Zn2Cd2SSeTe2 (Pmm2)

This crystal was modelled from Cd4SSeTe2 (Pmm2; itself made from Cd2SeTe by substitution) by replacing 50% of the Cd by Zn in an ordered pattern.

Structure relaxed by PBE in the program VASP. Also run on that structure: the hybrid HSE06@PBE (GPAW) and r2SCAN+rVV10 (VASP). Relaxed separately: the machine-learned potential MACE-MPA-0.

Computing times, on virtual CPUs of a shared server
Method | k-points | One run
PBE (VASP) | 6×3×4 | not given
r2SCAN+rVV10 (VASP) | 6×3×4 | not given
HSE06@PBE (GPAW) | 3×2×2 | 2.3 min on 2 CPUs
MACE-MPA-0 | n/a | under 1 s on 1 CPU
One run is the wall time to compute the 8-atom cell from scratch, at fixed geometry with those k-points, plus any analysis of its bands, orbitals and charges, which differs between methods.

Spin-orbit coupling is left out of the properties listed below, though the crystal holds Te. The formation energy's elemental references include the S8 molecule.

Band gap (eV): PBE gives 0.46, HSE06@PBE gives 1.21, r2SCAN+rVV10 gives 0.87
Formation energy (eV/atom): PBE gives −0.529, MACE-MPA-0 gives −0.554
Volume per atom (Å³): PBE gives 28.59, MACE-MPA-0 gives 28.81
Bulk modulus (GPa): PBE gives 46, MACE-MPA-0 gives 44
Harmonic-mean electron mass (m_e): PBE gives 0.070
Shear modulus (GPa): PBE gives 19, MACE-MPA-0 gives 17

In PBE the gap is direct; the valence edge is mainly Te p.

At 0 K, PBE finds no imaginary vibration at the zone centre. Its PBE energy of mixing from Cd4SSeTe2 and Zn4SSeTe2 in the Pmm2 structure is +13 meV/atom.

data_Zn2Cd2SSeTe2
_symmetry_space_group_name_H-M 'Pmm2'
_symmetry_Int_Tables_number 25
_cell_length_a 4.279
_cell_length_b 8.706
_cell_length_c 6.139
_cell_angle_alpha 90
_cell_angle_beta 90
_cell_angle_gamma 90
loop_
_atom_site_label
_atom_site_fract_x
_atom_site_fract_y
_atom_site_fract_z
S1 0.5 0.5 0.0213
Se1 0.5 0 0.0183
Zn1 0 0 0.2384
Cd1 0.5 0.2583 0.7753
Zn2 0 0.5 0.2194
Te1 0 0.2541 0.476

Cd has 1 S at 2.59, 1 Se at 2.70 and 2 Te at 2.82 Å.